Relaxed structures: Li3Tl

In Li3Tl at 3 GPa, every Tl atom was replaced by Ga, In, Sn or Pb. Each began in the structure of Li3Tl, and the atoms and the lattice relaxed at 3 GPa within its symmetry.

Li3Tl (Fm-3m), at 3 GPa, relaxed in BEEF-vdW (VASP):
{"group": "Fm-3m", "cell": {"a": 6.459}, "sites": [["Li", "4a", 0, 0, 0], ["Li", "8c", 0.25, 0.25, 0.25], ["Tl", "4b", 0, 0, 0.5]]}

Li3Tl (Fm-3m), at 3 GPa, relaxed in LDA (our DFT code):
{"group": "Fm-3m", "cell": {"a": 6.267}, "sites": [["Li", "4a", 0, 0, 0], ["Li", "8c", 0.25, 0.25, 0.25], ["Tl", "4b", 0, 0, 0.5]]}

Li3Tl (Fm-3m), at 3 GPa, relaxed in r2SCAN+D3(BJ) (VASP):
{"group": "Fm-3m", "cell": {"a": 6.34}, "sites": [["Li", "4a", 0, 0, 0], ["Li", "8c", 0.25, 0.25, 0.25], ["Tl", "4b", 0, 0, 0.5]]}

Li3Tl (Fm-3m), at 3 GPa, relaxed in HSEsol (our DFT code):
{"group": "Fm-3m", "cell": {"a": 6.385}, "sites": [["Li", "4a", 0, 0, 0], ["Li", "8c", 0.25, 0.25, 0.25], ["Tl", "4b", 0, 0, 0.5]]}

Li3Tl (Fm-3m), at 3 GPa, relaxed in AM05 (SIESTA):
{"group": "Fm-3m", "cell": {"a": 6.436}, "sites": [["Li", "4a", 0, 0, 0], ["Li", "8c", 0.25, 0.25, 0.25], ["Tl", "4b", 0, 0, 0.5]]}

Li3Ga (Fm-3m), at 3 GPa, relaxed in r2SCAN (our DFT code):
{"group": "Fm-3m", "cell": {"a": 6.151}, "sites": [["Ga", "4b", 0, 0, 0.5], ["Li", "4a", 0, 0, 0], ["Li", "8c", 0.25, 0.25, 0.25]]}

Li3Ga (Fm-3m), at 3 GPa, relaxed in PBEsol (VASP):
{"group": "Fm-3m", "cell": {"a": 6.101}, "sites": [["Ga", "4b", 0, 0, 0.5], ["Li", "4a", 0, 0, 0], ["Li", "8c", 0.25, 0.25, 0.25]]}

Li3Ga (Fm-3m), at 3 GPa, relaxed in BEEF-vdW (VASP):
{"group": "Fm-3m", "cell": {"a": 6.151}, "sites": [["Ga", "4b", 0, 0, 0.5], ["Li", "4a", 0, 0, 0], ["Li", "8c", 0.25, 0.25, 0.25]]}

Li3Ga (Fm-3m), at 3 GPa, relaxed in LDA (our DFT code):
{"group": "Fm-3m", "cell": {"a": 5.996}, "sites": [["Ga", "4b", 0, 0, 0.5], ["Li", "4a", 0, 0, 0], ["Li", "8c", 0.25, 0.25, 0.25]]}

Li3Ga (Fm-3m), at 3 GPa, relaxed in r2SCAN+D3(BJ) (VASP):
{"group": "Fm-3m", "cell": {"a": 6.071}, "sites": [["Ga", "4b", 0, 0, 0.5], ["Li", "4a", 0, 0, 0], ["Li", "8c", 0.25, 0.25, 0.25]]}

Li3Ga (Fm-3m), at 3 GPa, relaxed in HSE06 (our DFT code):
{"group": "Fm-3m", "cell": {"a": 6.162}, "sites": [["Ga", "4b", 0, 0, 0.5], ["Li", "4a", 0, 0, 0], ["Li", "8c", 0.25, 0.25, 0.25]]}

Li3Ga (Fm-3m), at 3 GPa, relaxed in HSEsol (our DFT code):
{"group": "Fm-3m", "cell": {"a": 6.123}, "sites": [["Ga", "4b", 0, 0, 0.5], ["Li", "4a", 0, 0, 0], ["Li", "8c", 0.25, 0.25, 0.25]]}

Li3Ga (Fm-3m), at 3 GPa, relaxed in AM05 (SIESTA):
{"group": "Fm-3m", "cell": {"a": 6.156}, "sites": [["Ga", "4b", 0, 0, 0.5], ["Li", "4a", 0, 0, 0], ["Li", "8c", 0.25, 0.25, 0.25]]}

Li3In (Fm-3m), at 3 GPa, relaxed in r2SCAN (our DFT code):
{"group": "Fm-3m", "cell": {"a": 6.431}, "sites": [["In", "4b", 0, 0, 0.5], ["Li", "4a", 0, 0, 0], ["Li", "8c", 0.25, 0.25, 0.25]]}

Li3In (Fm-3m), at 3 GPa, relaxed in PBEsol (VASP):
{"group": "Fm-3m", "cell": {"a": 6.365}, "sites": [["In", "4b", 0, 0, 0.5], ["Li", "4a", 0, 0, 0], ["Li", "8c", 0.25, 0.25, 0.25]]}

Li3In (Fm-3m), at 3 GPa, relaxed in BEEF-vdW (VASP):
{"group": "Fm-3m", "cell": {"a": 6.425}, "sites": [["In", "4b", 0, 0, 0.5], ["Li", "4a", 0, 0, 0], ["Li", "8c", 0.25, 0.25, 0.25]]}

Li3In (Fm-3m), at 3 GPa, relaxed in LDA (our DFT code):
{"group": "Fm-3m", "cell": {"a": 6.259}, "sites": [["In", "4b", 0, 0, 0.5], ["Li", "4a", 0, 0, 0], ["Li", "8c", 0.25, 0.25, 0.25]]}

Li3In (Fm-3m), at 3 GPa, relaxed in r2SCAN+D3(BJ) (VASP):
{"group": "Fm-3m", "cell": {"a": 6.352}, "sites": [["In", "4b", 0, 0, 0.5], ["Li", "4a", 0, 0, 0], ["Li", "8c", 0.25, 0.25, 0.25]]}

Li3In (Fm-3m), at 3 GPa, relaxed in HSE06 (our DFT code):
{"group": "Fm-3m", "cell": {"a": 6.43}, "sites": [["In", "4b", 0, 0, 0.5], ["Li", "4a", 0, 0, 0], ["Li", "8c", 0.25, 0.25, 0.25]]}

Li3In (Fm-3m), at 3 GPa, relaxed in HSEsol (our DFT code):
{"group": "Fm-3m", "cell": {"a": 6.385}, "sites": [["In", "4b", 0, 0, 0.5], ["Li", "4a", 0, 0, 0], ["Li", "8c", 0.25, 0.25, 0.25]]}

Li3In (Fm-3m), at 3 GPa, relaxed in AM05 (SIESTA):
{"group": "Fm-3m", "cell": {"a": 6.415}, "sites": [["In", "4b", 0, 0, 0.5], ["Li", "4a", 0, 0, 0], ["Li", "8c", 0.25, 0.25, 0.25]]}

Li3Sn (Fm-3m), at 3 GPa, relaxed in r2SCAN (our DFT code):
{"group": "Fm-3m", "cell": {"a": 6.386}, "sites": [["Li", "4a", 0, 0, 0], ["Li", "8c", 0.25, 0.25, 0.25], ["Sn", "4b", 0, 0, 0.5]]}

Li3Sn (Fm-3m), at 3 GPa, relaxed in PBEsol (VASP):
{"group": "Fm-3m", "cell": {"a": 6.324}, "sites": [["Li", "4a", 0, 0, 0], ["Li", "8c", 0.25, 0.25, 0.25], ["Sn", "4b", 0, 0, 0.5]]}

Li3Sn (Fm-3m), at 3 GPa, relaxed in BEEF-vdW (VASP):
{"group": "Fm-3m", "cell": {"a": 6.376}, "sites": [["Li", "4a", 0, 0, 0], ["Li", "8c", 0.25, 0.25, 0.25], ["Sn", "4b", 0, 0, 0.5]]}

Li3Sn (Fm-3m), at 3 GPa, relaxed in LDA (our DFT code):
{"group": "Fm-3m", "cell": {"a": 6.229}, "sites": [["Li", "4a", 0, 0, 0], ["Li", "8c", 0.25, 0.25, 0.25], ["Sn", "4b", 0, 0, 0.5]]}

Li3Sn (Fm-3m), at 3 GPa, relaxed in r2SCAN+D3(BJ) (VASP):
{"group": "Fm-3m", "cell": {"a": 6.298}, "sites": [["Li", "4a", 0, 0, 0], ["Li", "8c", 0.25, 0.25, 0.25], ["Sn", "4b", 0, 0, 0.5]]}

Li3Sn (Fm-3m), at 3 GPa, relaxed in HSE06 (our DFT code):
{"group": "Fm-3m", "cell": {"a": 6.367}, "sites": [["Li", "4a", 0, 0, 0], ["Li", "8c", 0.25, 0.25, 0.25], ["Sn", "4b", 0, 0, 0.5]]}

Li3Sn (Fm-3m), at 3 GPa, relaxed in HSEsol (our DFT code):
{"group": "Fm-3m", "cell": {"a": 6.328}, "sites": [["Li", "4a", 0, 0, 0], ["Li", "8c", 0.25, 0.25, 0.25], ["Sn", "4b", 0, 0, 0.5]]}

Li3Sn (Fm-3m), at 3 GPa, relaxed in AM05 (SIESTA):
{"group": "Fm-3m", "cell": {"a": 6.362}, "sites": [["Li", "4a", 0, 0, 0], ["Li", "8c", 0.25, 0.25, 0.25], ["Sn", "4b", 0, 0, 0.5]]}

Li3Pb (Fm-3m), at 3 GPa, relaxed in r2SCAN (our DFT code):
{"group": "Fm-3m", "cell": {"a": 6.467}, "sites": [["Li", "4a", 0, 0, 0], ["Li", "8c", 0.25, 0.25, 0.25], ["Pb", "4b", 0, 0, 0.5]]}

Li3Pb (Fm-3m), at 3 GPa, relaxed in PBEsol (VASP):
{"group": "Fm-3m", "cell": {"a": 6.415}, "sites": [["Li", "4a", 0, 0, 0], ["Li", "8c", 0.25, 0.25, 0.25], ["Pb", "4b", 0, 0, 0.5]]}

Li3Pb (Fm-3m), at 3 GPa, relaxed in BEEF-vdW (VASP):
{"group": "Fm-3m", "cell": {"a": 6.489}, "sites": [["Li", "4a", 0, 0, 0], ["Li", "8c", 0.25, 0.25, 0.25], ["Pb", "4b", 0, 0, 0.5]]}

Li3Pb (Fm-3m), at 3 GPa, relaxed in LDA (our DFT code):
{"group": "Fm-3m", "cell": {"a": 6.315}, "sites": [["Li", "4a", 0, 0, 0], ["Li", "8c", 0.25, 0.25, 0.25], ["Pb", "4b", 0, 0, 0.5]]}

Li3Pb (Fm-3m), at 3 GPa, relaxed in r2SCAN+D3(BJ) (VASP):
{"group": "Fm-3m", "cell": {"a": 6.379}, "sites": [["Li", "4a", 0, 0, 0], ["Li", "8c", 0.25, 0.25, 0.25], ["Pb", "4b", 0, 0, 0.5]]}

Li3Pb (Fm-3m), at 3 GPa, relaxed in HSE06 (our DFT code):
{"group": "Fm-3m", "cell": {"a": 6.451}, "sites": [["Li", "4a", 0, 0, 0], ["Li", "8c", 0.25, 0.25, 0.25], ["Pb", "4b", 0, 0, 0.5]]}

Li3Pb (Fm-3m), at 3 GPa, relaxed in HSEsol (our DFT code):
{"group": "Fm-3m", "cell": {"a": 6.408}, "sites": [["Li", "4a", 0, 0, 0], ["Li", "8c", 0.25, 0.25, 0.25], ["Pb", "4b", 0, 0, 0.5]]}

Li3Pb (Fm-3m), at 3 GPa, relaxed in AM05 (SIESTA):
{"group": "Fm-3m", "cell": {"a": 6.471}, "sites": [["Li", "4a", 0, 0, 0], ["Li", "8c", 0.25, 0.25, 0.25], ["Pb", "4b", 0, 0, 0.5]]}
